Relaxed structures: CaPdNi3B

One point defect at a time was put into CaPdNi3B: Ca-on-Ni antisite; Pd vacancy. The perfect cell has 36 atoms. Its lattice was held, and the atoms relaxed.

A neutral Ca-on-Ni antisite in CaPdNi3B (P6/mmm), 36-atom cell, relaxed in r2SCAN:
36
Lattice="-2.5359 -4.3923 7.0373 5.0718 0 7.0373 -2.5359 4.3923 7.0373" pbc="T T T"
Ca -0.069 0 3.647
Ni 2.558 0 4.808
Ni -1.298 -2.211 4.875
Ni -1.298 2.211 4.875
Pd 0.035 -2.662 6.965
Pd 0.035 2.662 6.965
Pd -2.511 -1.502 7.081
Ca 0.003 0 7.111
Pd -2.511 1.502 7.081
Ni 1.28 -2.087 9.234
Ni -2.615 0 9.195
Ni 2.612 0 9.183
Ni 1.28 2.087 9.234
Ni -1.253 -2.043 9.287
Ni -1.253 2.043 9.287
B 0.049 -2.777 10.629
B -2.585 -1.414 10.6
B 2.565 -1.424 10.58
Ca 0.017 0 10.62
B -2.585 1.414 10.6
B 2.565 1.424 10.58
B 0.049 2.777 10.629
Ni -1.27 -2.187 11.886
Ni 1.313 -2.185 11.948
Ni -1.27 2.187 11.886
Ni 1.313 2.185 11.948
Ni -2.56 0 11.998
Ni 2.536 0 11.975
Ca 0.089 0 13.963
Pd 0.002 -2.915 14.073
Pd 0.002 2.915 14.073
Ca -2.751 0 15.78
Ni 1.284 -2.214 16.258
Ni 1.284 2.214 16.258
Ca 0.009 0 17.552
Ca -0.125 0 20.871

A neutral Ca-on-Ni antisite in CaPdNi3B (P6/mmm), 36-atom cell, relaxed in PBEsol:
36
Lattice="-2.5211 -4.3667 7.0082 5.0422 0 7.0082 -2.5211 4.3667 7.0082" pbc="T T T"
Ca -0.071 0 3.631
Ni 2.543 0 4.794
Ni -1.288 -2.197 4.863
Ni -1.288 2.197 4.863
Pd 0.034 -2.653 6.945
Pd 0.034 2.653 6.945
Pd -2.498 -1.491 7.049
Pd -2.498 1.491 7.049
Ca 0.003 0 7.077
Ni -2.605 0 9.144
Ni 2.599 0 9.133
Ni 1.274 -2.077 9.181
Ni -1.242 -2.026 9.238
Ni -1.242 2.026 9.238
Ni 1.274 2.077 9.181
B 2.547 -1.413 10.534
B 2.547 1.413 10.534
B 0.053 -2.759 10.581
B -2.569 -1.4 10.555
Ca 0.019 0 10.576
B -2.569 1.4 10.555
B 0.053 2.759 10.581
Ni -1.263 -2.175 11.843
Ni -1.263 2.175 11.843
Ni 1.306 -2.172 11.91
Ni 2.524 0 11.936
Ni 1.306 2.172 11.91
Ni -2.545 0 11.965
Ca 0.075 0 13.913
Pd 0.004 -2.901 14.01
Pd 0.004 2.901 14.01
Ca -2.748 0 15.733
Ni 1.277 -2.201 16.182
Ni 1.277 2.201 16.182
Ca 0.007 0 17.481
Ca -0.112 0 20.786

A neutral Pd vacancy in CaPdNi3B (P6/mmm), 36-atom cell, relaxed in r2SCAN:
{"group": "R32", "cell": {"a": 8.785, "c": 21.112}, "sites": [["B", "3a", 0, 0, 0], ["B", "6c", 0, 0, 0.3362], ["B", "9d", 0, 0.3341, 0], ["Ca", "9d", 0, 0.6667, 0], ["Ca", "9e", 0, 0.6901, 0.5], ["Ni", "18f", 0.0001, 0.165, 0.7306], ["Ni", "18f", 0.0008, 0.17, 0.3985], ["Ni", "18f", 0.0008, 0.1672, 0.936], ["Pd", "6c", 0, 0, 0.1667], ["Pd", "9e", 0, 0.3479, 0.5]]}

A neutral Pd vacancy in CaPdNi3B (P6/mmm), 36-atom cell, relaxed in PBEsol:
{"group": "R32", "cell": {"a": 8.733, "c": 21.025}, "sites": [["B", "3a", 0, 0, 0], ["B", "6c", 0, 0, 0.3363], ["B", "9d", 0, 0.3346, 0], ["Ca", "9d", 0, 0.6665, 0], ["Ca", "9e", 0, 0.6898, 0.5], ["Ni", "18f", 0.0002, 0.1649, 0.731], ["Ni", "18f", 0.0009, 0.1699, 0.3992], ["Ni", "18f", 0.001, 0.1674, 0.9357], ["Pd", "6c", 0, 0, 0.1666], ["Pd", "9e", 0, 0.3489, 0.5]]}
